Relaxed structures: LuLaTe6

Biaxial strain was applied to a sheet of LuLaTe6 in its plane. Positive strain is tensile. Only the atoms relaxed in the strained cells.

A sheet of LuLaTe6, -1.5% biaxial strain in its plane, relaxed in PBE (GPAW):
8
Lattice="-4.2948 0 0 0 -4.2948 0 0 0 22.1862" pbc="T T F"
Te 0 -2.147 6.376
Te -2.147 0 6.376
La 0 0 9.028
Te -2.147 -2.147 10.106
Te 0 0 12.404
Lu -2.147 -2.147 13.304
Te 0 -2.147 15.808
Te -2.147 0 15.808

A sheet of LuLaTe6, -0.75% biaxial strain in its plane, relaxed in PBE (GPAW):
8
Lattice="-4.3275 0 0 0 -4.3275 0 0 0 22.1862" pbc="T T F"
Te 0 -2.164 6.403
Te -2.164 0 6.403
La 0 0 9.044
Te -2.164 -2.164 10.104
Te 0 0 12.402
Lu -2.164 -2.164 13.288
Te 0 -2.164 15.783
Te -2.164 0 15.783

A sheet of LuLaTe6, +0.75% biaxial strain in its plane, relaxed in PBE (GPAW):
8
Lattice="-4.3929 0 0 0 -4.3929 0 0 0 22.1862" pbc="T T F"
Te 0 -2.196 6.457
Te -2.196 0 6.457
La 0 0 9.07
Te -2.196 -2.196 10.1
Te 0 0 12.399
Lu -2.196 -2.196 13.263
Te 0 -2.196 15.731
Te -2.196 0 15.731

A sheet of LuLaTe6, +1.5% biaxial strain in its plane, relaxed in PBE (GPAW):
8
Lattice="-4.4256 0 0 0 -4.4256 0 0 0 22.1862" pbc="T T F"
Te 0 -2.213 6.483
Te -2.213 0 6.483
La 0 0 9.083
Te -2.213 -2.213 10.099
Te 0 0 12.398
Lu -2.213 -2.213 13.253
Te 0 -2.213 15.705
Te -2.213 0 15.705
